Relaxed structures: TiTaCSi

Hydrostatic pressure was applied to TiTaCSi. The atoms and the lattice relaxed at each pressure.

TiTaCSi (R3m), at 1.5 GPa, relaxed in PBE (GPAW):
{"group": "R3m", "cell": {"a": 3.07, "c": 19.913}, "sites": [["C", "3a", 0, 0, 0.2474], ["Si", "3a", 0, 0, 0.7511], ["Ta", "3a", 0, 0, 0.9778], ["Ti", "3a", 0, 0, 0.5237]]}

TiTaCSi (R3m), at 3 GPa, relaxed in PBE (GPAW):
{"group": "R3m", "cell": {"a": 3.061, "c": 19.866}, "sites": [["C", "3a", 0, 0, 0.2473], ["Si", "3a", 0, 0, 0.7512], ["Ta", "3a", 0, 0, 0.9779], ["Ti", "3a", 0, 0, 0.5236]]}

TiTaCSi (R3m), at 4.5 GPa, relaxed in PBE (GPAW):
{"group": "R3m", "cell": {"a": 3.053, "c": 19.821}, "sites": [["C", "3a", 0, 0, 0.2472], ["Si", "3a", 0, 0, 0.7514], ["Ta", "3a", 0, 0, 0.978], ["Ti", "3a", 0, 0, 0.5234]]}

TiTaCSi (R3m), at 6 GPa, relaxed in PBE (GPAW):
{"group": "R3m", "cell": {"a": 3.045, "c": 19.777}, "sites": [["C", "3a", 0, 0, 0.2472], ["Si", "3a", 0, 0, 0.7514], ["Ta", "3a", 0, 0, 0.9781], ["Ti", "3a", 0, 0, 0.5232]]}
